Computed properties of SrCaAu2Si2 (P-3m1)

This crystal was derived from SrCaAu2Sn2 (P-3m1) by replacing Sn by Si.

r2SCAN: meta-GGA DFT (VASP), gave the structure
HSE06: hybrid DFT (VASP), at the r2SCAN geometry
PBEsol: plane-wave DFT (GPAW), relaxed for itself
PET-OMat-S: machine-learned potential, relaxed for itself

Computing times, on virtual CPUs of a shared AMD EPYC server
Method | k-points | One run
r2SCAN (VASP) | 8×8×5 | not given
PBEsol (GPAW) | 8×8×5 | 2.3 min on 2 CPUs
OFR2 (VASP) | 8×8×5 | not given
HSE06 (VASP) | 8×8×4 | not given
PET-OMat-S | n/a | under 1 s on 1 CPU
One run is the wall time to compute the 6-atom cell from scratch, at fixed geometry with those k-points, plus any analysis of its bands, orbitals and charges, which differs between methods. HSE06 (VASP) takes its exact exchange from every second k-point along each axis.

The cell's proportions changed by 33% as it relaxed. HSE06 tends to make a metal's bands too wide and its moments too large, so a GGA is often nearer to measurement. The density of states is a broadened average over interpolated bands, and can be 20% or more from the value at the Fermi level itself.

The crystal is trigonal, P-3m1 (No. 164), with a = 4.230 Å, c = 9.041 Å. Its sites are Ca 1b (0, 0, 1/2); Sr 1a (0, 0, 0); Si 2d (2/3, 1/3, 0.259); Au 2d (1/3, 2/3, 0.263).

Formation energy (eV/atom): r2SCAN gives −0.713, PBEsol gives −0.665, PET-OMat-S gives −0.655
Volume per atom (Å³): r2SCAN gives 23.35, PBEsol gives 22.86, PET-OMat-S gives 23.58
Bulk modulus (GPa): PET-OMat-S gives 61
Density of states at E_F (states/eV per atom): r2SCAN gives 0.62, HSE06 gives 0.50, PBEsol gives 0.68

It has no band gap in r2SCAN, and the states at the Fermi level are mainly Si p and Au d. It has none in HSE06 either.

At 0 K, PET-OMat-S finds no imaginary vibration in a supercell of 24 atoms.